Computed properties of Mg2Zn3Ga4 (Fmmm)

The starting structure is a calculated one from the Alexandria database (agm003335269).

r2SCAN: meta-GGA DFT (our DFT code), gave the structure
PBEsol: plane-wave DFT (our DFT code), relaxed for itself
PET-OMAD-S: machine-learned potential, relaxed for itself

Computing times, on virtual CPUs of a shared AMD EPYC server
Method | k-points | One run
r2SCAN (our DFT code) | 7×7×7 | 58 s on 1 CPU
r2SCAN (GPAW) | 7×7×7 | not given
PBEsol (our DFT code) | 7×7×7 | 48 s on 1 CPU
HSE06 (our DFT code) | 7×7×7 | 55 s on 8 CPUs
HISS (our DFT code) | 7×7×7 | 45 s on 8 CPUs
PET-OMAD-S | n/a | under 1 s on 1 CPU
One run is the wall time to compute the 9-atom cell from scratch, at fixed geometry with those k-points, plus any analysis of its bands, orbitals and charges, which differs between methods.

The density of states is a broadened average over interpolated bands, and can be 20% or more from the value at the Fermi level itself.

Method | Formation energy (eV/atom) | Volume per atom (Å³) | Density of states at E_F (states/eV per atom) | Highest phonon at Γ (cm⁻¹)
r2SCAN | −0.025 | 17.12 | 0.33 | n/a
PBEsol | −0.061 | 17.03 | 0.35 | 269
PET-OMAD-S | −0.064 | 16.93 | n/a | 251

It has no band gap in r2SCAN. It has none in HSE06 or HISS either. r2SCAN+D4 in our DFT code has no result, as its dispersion term jumps near this geometry.

At 0 K, PBEsol finds almost no stiffness against one strain.

The crystal is orthorhombic (Fmmm). Its primitive cell in extended XYZ format, in Å:
9
Lattice="0 4.3269 6.9299 2.5686 0 6.9299 2.5686 4.3269 0" pbc="T T T"
Mg 2.569 4.327 5.292
Mg 2.569 4.327 8.568
Zn 0 0 0
Zn 1.284 2.163 0
Zn 1.284 2.163 6.93
Ga 2.569 5.723 2.411
Ga 2.569 2.931 11.449
Ga 2.569 2.931 2.411
Ga 2.569 5.723 11.449